Relaxed structures: Ta2MoC3

In Ta2MoC3, a fraction x of the Mo atoms was replaced by Nb. Every composition used one cell of 12 atoms with 2 of these sites, and the atoms and the lattice relaxed.

Ta2MoC3 (C2/m), unstable to distortion according to a learned potential, relaxed in LDA (VASP):
{"group": "C2/m", "cell": {"a": 13.525, "b": 3.108, "c": 6.194, "beta": 103.08}, "sites": [["C", "4i", 0.0001, 0.5, 0.7502], ["C", "4i", 0.1665, 0, 0.5827], ["C", "4i", 0.1667, 0, 0.0811], ["Mo", "4i", 0.1676, 0.5, 0.8342], ["Ta", "2a", 0, 0, 0], ["Ta", "2c", 0, 0, 0.5], ["Ta", "4i", 0.1685, 0.5, 0.3316]]}

Ta4NbMoC6 (Cm), relaxed in PBEsol (GPAW):
{"group": "Cm", "cell": {"a": 13.649, "b": 3.131, "c": 6.252, "beta": 103.23}, "sites": [["C", "2a", 0.1653, 0, 0.0825], ["C", "2a", 0.1663, 0, 0.583], ["C", "2a", 0.3343, 0.5, 0.4186], ["C", "2a", 0.3345, 0.5, 0.9157], ["C", "2a", 0.4998, 0, 0.7497], ["C", "2a", 0.4998, 0, 0.2501], ["Mo", "2a", 0.1691, 0.5, 0.838], ["Nb", "2a", 0.3311, 0, 0.1635], ["Ta", "2a", 0.0009, 0, 0.9988], ["Ta", "2a", 0.0016, 0, 0.5028], ["Ta", "2a", 0.1674, 0.5, 0.3306], ["Ta", "2a", 0.3298, 0, 0.6666]]}

Ta4NbMoC6 (Cm), relaxed in LDA (VASP):
{"group": "Cm", "cell": {"a": 13.608, "b": 3.122, "c": 6.233, "beta": 103.24}, "sites": [["C", "2a", 0.0001, 0.5, 0.2501], ["C", "2a", 0.1656, 0, 0.5794], ["C", "2a", 0.1656, 0, 0.0863], ["C", "2a", 0.3337, 0.5, 0.4168], ["C", "2a", 0.3355, 0.5, 0.9182], ["C", "2a", 0.4995, 0, 0.7494], ["Mo", "2a", 0.3308, 0, 0.1626], ["Nb", "2a", 0.1688, 0.5, 0.8362], ["Ta", "2a", 0.1702, 0.5, 0.3337], ["Ta", "2a", 0.3325, 0, 0.6691], ["Ta", "2a", 0.4984, 0.5, 0.4973], ["Ta", "2a", 0.4994, 0.5, 0.0009]]}

Ta2NbC3 (C2/m), relaxed in r2SCAN (VASP):
{"group": "C2/m", "cell": {"a": 13.787, "b": 3.162, "c": 6.327, "beta": 103.28}, "sites": [["C", "4i", 0.0008, 0.5, 0.2507], ["C", "4i", 0.1647, 0, 0.0854], ["C", "4i", 0.1658, 0, 0.5801], ["Nb", "4i", 0.1686, 0.5, 0.8362], ["Ta", "2a", 0, 0, 0], ["Ta", "2c", 0, 0, 0.5], ["Ta", "4i", 0.1686, 0.5, 0.3326]]}
